Relaxed structures: Na4HgSb2

In Na4HgSb2, every Na atom was replaced by Li, K or Rb. Each began in the structure of Na4HgSb2, and the atoms and the lattice relaxed within its symmetry.

Na4HgSb2 (R-3m), relaxed in PBEsol (VASP):
{"group": "R-3m", "cell": {"a": 5.386, "c": 27.856}, "sites": [["Hg", "3a", 0, 0, 0], ["Na", "6c", 0, 0, 0.2096], ["Na", "6c", 0, 0, 0.4009], ["Sb", "6c", 0, 0, 0.0953]]}

Li4HgSb2 (R-3m), unstable to distortion according to a learned potential, relaxed in PBEsol (VASP):
{"group": "R-3m", "cell": {"a": 4.815, "c": 26.475}, "sites": [["Hg", "3a", 0, 0, 0], ["Li", "6c", 0, 0, 0.2097], ["Li", "6c", 0, 0, 0.4192], ["Sb", "6c", 0, 0, 0.1006]]}

K4HgSb2 (R-3m), relaxed in PBEsol (VASP):
{"group": "R-3m", "cell": {"a": 5.965, "c": 29.548}, "sites": [["Hg", "3a", 0, 0, 0], ["K", "6c", 0, 0, 0.208], ["K", "6c", 0, 0, 0.3864], ["Sb", "6c", 0, 0, 0.0898]]}

Rb4HgSb2 (R-3m), relaxed in PBEsol (VASP):
{"group": "R-3m", "cell": {"a": 6.199, "c": 30.235}, "sites": [["Hg", "3a", 0, 0, 0], ["Rb", "6c", 0, 0, 0.2078], ["Rb", "6c", 0, 0, 0.3827], ["Sb", "6c", 0, 0, 0.0879]]}
